Relaxed structures: CuVO3

In CuVO3, a fraction x of the V atoms was replaced by Nb. Every composition used one cell of 10 atoms with 2 of these sites, and the atoms and the lattice relaxed.

CuVO3 (R-3), unstable to distortion according to a learned potential, relaxed in r2SCAN (VASP):
{"group": "R-3", "cell": {"a": 4.935, "c": 14.062}, "sites": [["Cu", "6c", 0, 0, 0.1416], ["O", "18f", 0.0085, 0.3703, 0.9237], ["V", "6c", 0, 0, 0.3545]]}

Cu2NbVO6 (R3), unstable to distortion according to a learned potential, relaxed in PBEsol (VASP):
{"group": "R3", "cell": {"a": 5.063, "c": 14.042}, "sites": [["Cu", "3a", 0, 0, 0.1377], ["Cu", "3a", 0, 0, 0.8603], ["Nb", "3a", 0, 0, 0.6468], ["O", "9b", 0.0141, 0.7061, 0.2563], ["O", "9b", 0.0317, 0.3334, 0.4111], ["V", "3a", 0, 0, 0.3532]]}

Cu2NbVO6 (R3), unstable to distortion according to a learned potential, relaxed in HSE06 (VASP):
{"group": "R3", "cell": {"a": 5.103, "c": 14.566}, "sites": [["Cu", "3a", 0, 0, 0.1357], ["Cu", "3a", 0, 0, 0.8694], ["Nb", "3a", 0, 0, 0.6455], ["O", "9b", 0.007, 0.378, 0.073], ["O", "9b", 0.0219, 0.6404, 0.9256], ["V", "3a", 0, 0, 0.3538]]}
